Tetragonal Ag2HgGeSe4 from first principles

This crystal was derived from Cu2HgGeSe4 (I-42m) by replacing Cu by Ag.

Method
VASP relaxed the cell in PBEsol, with PBE PAW potentials (Ge_d, Se, Ag, Hg), a 500 eV cutoff, Gaussian smearing of 0.02 eV. A copy was also relaxed with the machine-learned potential PET-OMat-S.

Computing times, on virtual CPUs of a shared server
Method | k-points | One run
PBEsol (VASP) | 7×7×7 | 1.8 min on 1 CPU
rSCAN (VASP) | 7×7×7 | 7.1 min on 2 CPUs
PET-OMat-S | n/a | 1.1 s on 1 CPU
One run is the wall time to compute the 8-atom cell from scratch, at fixed geometry with those k-points, plus any analysis of its bands, orbitals and charges, which differs between methods.

The melting point is where the perfect crystal, in this structure, and a melt of its own composition have equal Gibbs energies. A real crystal reaches it only if it doesn't first decompose, sublime, disorder or change structure. It comes from thermodynamic integration with the machine-learned potential PET-OMAD-S, corrected to DFT on hot snapshots of about 30 atoms, which have their own k-meshes and smearing. Its numerical error is about 3%. In our tests, which may include these crystals, PBEsol's values were 5 to 23% below the measured ones for 14 salts and semiconductors, a third below for 3 antimonides, and between 19% below and 14% above for 11 metals.

Structure
data_Ag2HgGeSe4
_symmetry_space_group_name_H-M 'I-42m'
_symmetry_Int_Tables_number 121
_cell_length_a 5.907
_cell_length_b 5.907
_cell_length_c 11.871
_cell_angle_alpha 90
_cell_angle_beta 90
_cell_angle_gamma 90
loop_
_atom_site_label
_atom_site_fract_x
_atom_site_fract_y
_atom_site_fract_z
Ag1 0 0.5 0.25
Ge1 0 0 0.5
Se1 0.2712 0.2712 0.1226
Hg1 0 0 0

Properties
Formation energy (eV/atom): PBEsol gives −0.171, PET-OMat-S gives −0.207
Volume per atom (Å³): PBEsol gives 25.89, PET-OMat-S gives 27.53
Melting point (K): PBEsol gives 620
Bulk modulus (GPa): PET-OMat-S gives 45

It has no band gap in PBEsol.

Stability
At 0 K, PBEsol in the program Quantum ESPRESSO finds no imaginary vibration at the zone centre.